Crystal record: CdAu5 (F-43m)

CdAu5 was built from CaAu5 (F-43m) by replacing Ca by Cd.

Structure relaxed by r2SCAN in our DFT code. Relaxed separately: PBEsol (our DFT code) and the machine-learned potential PET-OMat-S.

Computing times, on virtual CPUs of a shared Intel Xeon (Granite Rapids) server
Method | k-points | One run
r2SCAN (our DFT code) | 8×8×8 | 37 s on 1 CPU
r2SCAN (GPAW) | 8×8×8 | not given
PBEsol (our DFT code) | 8×8×8 | 14 s on 1 CPU
SCAN (VASP) | 8×8×8 | not given
PET-OMat-S | n/a | under 1 s on 1 CPU
One run is the wall time to compute the 6-atom cell from scratch, at fixed geometry with those k-points, plus any analysis of its bands, orbitals and charges, which differs between methods.

A machine-learned potential finds that this structure, once disturbed, distorts and gains at least 76 meV per atom. The density of states is a broadened average over interpolated bands, and can be 20% or more from the value at the Fermi level itself.

data_CdAu5
_symmetry_space_group_name_H-M 'F-43m'
_symmetry_Int_Tables_number 216
_cell_length_a 7.726
_cell_length_b 7.726
_cell_length_c 7.726
_cell_angle_alpha 90
_cell_angle_beta 90
_cell_angle_gamma 90
loop_
_atom_site_label
_atom_site_fract_x
_atom_site_fract_y
_atom_site_fract_z
Cd1 0 0 0
Au1 0.125 0.125 0.375
Au2 0.25 0.25 0.75

Formation energy (eV/atom): r2SCAN gives 0.006, PBEsol gives 0.049, PET-OMat-S gives −0.001
Volume per atom (Å³): r2SCAN gives 19.21, PBEsol gives 18.66, PET-OMat-S gives 19.74
Bulk modulus (GPa): PBEsol gives 137, PET-OMat-S gives 109
Density of states at E_F (states/eV per atom): r2SCAN gives 0.23, PBEsol gives 0.25
Shear modulus (GPa): PBEsol gives 24, PET-OMat-S gives 17
Debye temperature from elasticity (K): PBEsol gives 155, PET-OMat-S gives 133
Highest phonon at Γ (cm⁻¹): PBEsol gives 241, PET-OMat-S gives 216

It has no band gap in r2SCAN, and the states at the Fermi level are mainly Au d and Au s.

At 0 K, PBEsol finds it unstable, with imaginary vibration at the zone centre (down to 45i cm⁻¹).